NiCu7 (C2/m)

The starting structure is that of Cu (Fm-3m), with 1/8 of the Cu replaced by Ni in one ordered arrangement.

The geometry is from PBEsol (GPAW, 600 eV cutoff) under symmetry constraints. Values from the machine-learned potential PET-OMat-S follow a separate relaxation.

Computing times, on virtual CPUs of a shared server
Method | k-points | One run
PBEsol (GPAW) | 8×8×8 | 2.4 min on 8 CPUs
r2SCAN (VASP) | 8×8×8 | not given
PET-OMat-S | n/a | under 1 s on 1 CPU
One run is the wall time to compute the 8-atom cell from scratch, at fixed geometry with those k-points, plus any analysis of its bands, orbitals and charges, which differs between methods.

The density of states is a broadened average over interpolated bands, and can be 20% or more from the value at the Fermi level itself. The properties listed below are for a state with no moment on Ni. The k-mesh alone can make changes of about 3% in the density of states, so its trend here is hardly resolved.

The crystal is monoclinic (C2/m). Its primitive cell in POSCAR format:
NiCu7
1.0
2.5066 -4.3646 0.0001
5.0332 -0.0001 0.0001
-1.2425 0.7193 4.1055
Ni Cu
1 7
Direct
0.5 0.5 0.5
0.7489 0.7489 0.997
0.2518 0.7482 0
0 0.5 0.5
0.2511 0.2511 0.003
0.7482 0.2518 0
0.5 0 0.5
0 0 0.5

Property | PBEsol | PET-OMat-S
Formation energy (eV/atom) | 0.003 | −0.001
Volume per atom (Å³) | 11.27 | 11.63
Bulk modulus (GPa) | n/a | 152
Density of states at E_F (states/eV per atom) | 0.38 | n/a
Shear modulus (GPa) | n/a | 55
Highest phonon at Γ (cm⁻¹) | n/a | 261

It has no band gap in PBEsol, and the states at the Fermi level are mainly Cu d and Ni d. The tight-binding model GFN1-xTB disagrees on the volume per atom, giving 13.65 Å³. Local-orbital LDA in the program SIESTA disagrees on the bulk modulus, giving 208 GPa.

At 0 K, local-orbital LDA in the program SIESTA finds no imaginary vibration at the zone centre.